Relaxed structures: PuH2

In PuH2, one Pu atom in 8 was replaced by Zr, La or W. All runs used one cell of 24 atoms, in which the atoms and the lattice relaxed.

PuH2 (Fm-3m), spin-polarized, not the ground state, relaxed in LDA (our DFT code):
{"group": "Fm-3m", "cell": {"a": 5.175}, "sites": [["H", "8c", 0.25, 0.25, 0.25], ["Pu", "4a", 0, 0, 0]]}

PuH2 (Fm-3m), spin-polarized, not the ground state, relaxed in r2SCAN (VASP):
{"group": "Fm-3m", "cell": {"a": 5.355}, "sites": [["H", "8c", 0.25, 0.25, 0.25], ["Pu", "4a", 0, 0, 0]]}

Zr substituting for Pu in PuH2 (Fm-3m), 1 in 8, spin-polarized, not the ground state, relaxed in PBEsol (our DFT code):
{"group": "Fm-3m", "cell": {"a": 10.357}, "sites": [["H", "32f", 0.1165, 0.1165, 0.1165], ["H", "32f", 0.1253, 0.1253, 0.3747], ["Pu", "4b", 0, 0, 0.5], ["Pu", "24d", 0, 0.25, 0.25], ["Zr", "4a", 0, 0, 0]]}

Zr substituting for Pu in PuH2 (Fm-3m), 1 in 8, spin-polarized, not the ground state, relaxed in LDA (our DFT code):
{"group": "Fm-3m", "cell": {"a": 10.238}, "sites": [["H", "32f", 0.1168, 0.1168, 0.1168], ["H", "32f", 0.1253, 0.1253, 0.3748], ["Pu", "4b", 0, 0, 0.5], ["Pu", "24d", 0, 0.25, 0.25], ["Zr", "4a", 0, 0, 0]]}

Zr substituting for Pu in PuH2 (Fm-3m), 1 in 8, spin-polarized, not the ground state, relaxed in r2SCAN (VASP):
{"group": "Fm-3m", "cell": {"a": 10.547}, "sites": [["H", "32f", 0.1163, 0.1163, 0.1163], ["H", "32f", 0.1254, 0.1254, 0.3746], ["Pu", "4b", 0, 0, 0.5], ["Pu", "24d", 0, 0.25, 0.25], ["Zr", "4a", 0, 0, 0]]}

La substituting for Pu in PuH2 (Fm-3m), 1 in 8, spin-polarized, not the ground state, relaxed in PBEsol (our DFT code):
{"group": "Fm-3m", "cell": {"a": 10.578}, "sites": [["H", "32f", 0.1251, 0.1251, 0.3749], ["H", "32f", 0.1294, 0.1294, 0.1294], ["La", "4a", 0, 0, 0], ["Pu", "4b", 0, 0, 0.5], ["Pu", "24d", 0, 0.25, 0.25]]}

La substituting for Pu in PuH2 (Fm-3m), 1 in 8, spin-polarized, not the ground state, relaxed in LDA (our DFT code):
{"group": "Fm-3m", "cell": {"a": 10.454}, "sites": [["H", "32f", 0.1252, 0.1252, 0.3748], ["H", "32f", 0.1301, 0.1301, 0.1301], ["La", "4a", 0, 0, 0], ["Pu", "4b", 0, 0, 0.5], ["Pu", "24d", 0, 0.25, 0.25]]}

La substituting for Pu in PuH2 (Fm-3m), 1 in 8, spin-polarized, not the ground state, relaxed in r2SCAN (VASP):
{"group": "Fm-3m", "cell": {"a": 10.746}, "sites": [["H", "32f", 0.1257, 0.1257, 0.3743], ["H", "32f", 0.1293, 0.1293, 0.1293], ["La", "4a", 0, 0, 0], ["Pu", "4b", 0, 0, 0.5], ["Pu", "24d", 0, 0.25, 0.25]]}

W substituting for Pu in PuH2 (Fm-3m), 1 in 8, spin-polarized, not the ground state, relaxed in PBEsol (our DFT code):
{"group": "Fm-3m", "cell": {"a": 10.235}, "sites": [["H", "32f", 0.1066, 0.1066, 0.1066], ["H", "32f", 0.1251, 0.1251, 0.3749], ["Pu", "4b", 0, 0, 0.5], ["Pu", "24d", 0, 0.25, 0.25], ["W", "4a", 0, 0, 0]]}

W substituting for Pu in PuH2 (Fm-3m), 1 in 8, spin-polarized, not the ground state, relaxed in LDA (our DFT code):
{"group": "Fm-3m", "cell": {"a": 10.099}, "sites": [["H", "32f", 0.1073, 0.1073, 0.1073], ["H", "32f", 0.1249, 0.1249, 0.3751], ["Pu", "4b", 0, 0, 0.5], ["Pu", "24d", 0, 0.25, 0.25], ["W", "4a", 0, 0, 0]]}

W substituting for Pu in PuH2 (Fm-3m), 1 in 8, spin-polarized, not the ground state, relaxed in r2SCAN (VASP):
{"group": "Fm-3m", "cell": {"a": 10.411}, "sites": [["H", "32f", 0.106, 0.106, 0.106], ["H", "32f", 0.125, 0.125, 0.375], ["Pu", "4b", 0, 0, 0.5], ["Pu", "24d", 0, 0.25, 0.25], ["W", "4a", 0, 0, 0]]}
